Relaxed structures: Al2BiSbO8

In Al2BiSbO8, every Bi atom was replaced by P or As. Each began in the structure of Al2BiSbO8, and the atoms and the lattice relaxed within its symmetry.

Al2BiSbO8 (Cmmm), relaxed in r2SCAN+rVV10 (VASP):
{"group": "Cmmm", "cell": {"a": 6.362, "b": 6.462, "c": 6.189}, "sites": [["Al", "4l", 0, 0.5, 0.258], ["Bi", "2a", 0, 0, 0], ["O", "4g", 0.1783, 0.5, 0], ["O", "4h", 0.1908, 0.5, 0.5], ["O", "8n", 0, 0.2073, 0.2628], ["Sb", "2d", 0, 0, 0.5]]}

Al2PSbO8 (Cmmm), relaxed in PBEsol (VASP):
{"group": "Cmmm", "cell": {"a": 6.074, "b": 6.285, "c": 5.746}, "sites": [["Al", "4l", 0, 0.5, 0.2361], ["O", "4g", 0.2147, 0.5, 0], ["O", "4h", 0.1837, 0.5, 0.5], ["O", "8n", 0, 0.19, 0.2197], ["P", "2a", 0, 0, 0], ["Sb", "2d", 0, 0, 0.5]]}

Al2PSbO8 (Cmmm), relaxed in LDA (our DFT code):
{"group": "Cmmm", "cell": {"a": 6.019, "b": 6.212, "c": 5.704}, "sites": [["Al", "4l", 0, 0.5, 0.236], ["O", "4g", 0.2149, 0.5, 0], ["O", "4h", 0.1841, 0.5, 0.5], ["O", "8n", 0, 0.1905, 0.2197], ["P", "2a", 0, 0, 0], ["Sb", "2d", 0, 0, 0.5]]}

Al2PSbO8 (Cmmm), relaxed in r2SCAN+rVV10 (VASP):
{"group": "Cmmm", "cell": {"a": 6.048, "b": 6.242, "c": 5.718}, "sites": [["Al", "4l", 0, 0.5, 0.2365], ["O", "4g", 0.2152, 0.5, 0], ["O", "4h", 0.1847, 0.5, 0.5], ["O", "8n", 0, 0.1903, 0.2204], ["P", "2a", 0, 0, 0], ["Sb", "2d", 0, 0, 0.5]]}

Al2AsSbO8 (Cmmm), relaxed in PBEsol (VASP):
{"group": "Cmmm", "cell": {"a": 6.17, "b": 6.397, "c": 5.882}, "sites": [["Al", "4l", 0, 0.5, 0.2429], ["As", "2a", 0, 0, 0], ["O", "4g", 0.2013, 0.5, 0], ["O", "4h", 0.1854, 0.5, 0.5], ["O", "8n", 0, 0.1963, 0.2348], ["Sb", "2d", 0, 0, 0.5]]}

Al2AsSbO8 (Cmmm), relaxed in r2SCAN (our DFT code):
{"group": "Cmmm", "cell": {"a": 6.151, "b": 6.38, "c": 5.847}, "sites": [["Al", "4l", 0, 0.5, 0.2429], ["As", "2a", 0, 0, 0], ["O", "4g", 0.2027, 0.5, 0], ["O", "4h", 0.1868, 0.5, 0.5], ["O", "8n", 0, 0.1954, 0.2345], ["Sb", "2d", 0, 0, 0.5]]}

Al2AsSbO8 (Cmmm), relaxed in LDA (our DFT code):
{"group": "Cmmm", "cell": {"a": 6.109, "b": 6.318, "c": 5.833}, "sites": [["Al", "4l", 0, 0.5, 0.2426], ["As", "2a", 0, 0, 0], ["O", "4g", 0.2021, 0.5, 0], ["O", "4h", 0.1857, 0.5, 0.5], ["O", "8n", 0, 0.1966, 0.2342], ["Sb", "2d", 0, 0, 0.5]]}

Al2AsSbO8 (Cmmm), relaxed in r2SCAN+rVV10 (VASP):
{"group": "Cmmm", "cell": {"a": 6.14, "b": 6.349, "c": 5.846}, "sites": [["Al", "4l", 0, 0.5, 0.2428], ["As", "2a", 0, 0, 0], ["O", "4g", 0.2027, 0.5, 0], ["O", "4h", 0.1864, 0.5, 0.5], ["O", "8n", 0, 0.1962, 0.2345], ["Sb", "2d", 0, 0, 0.5]]}
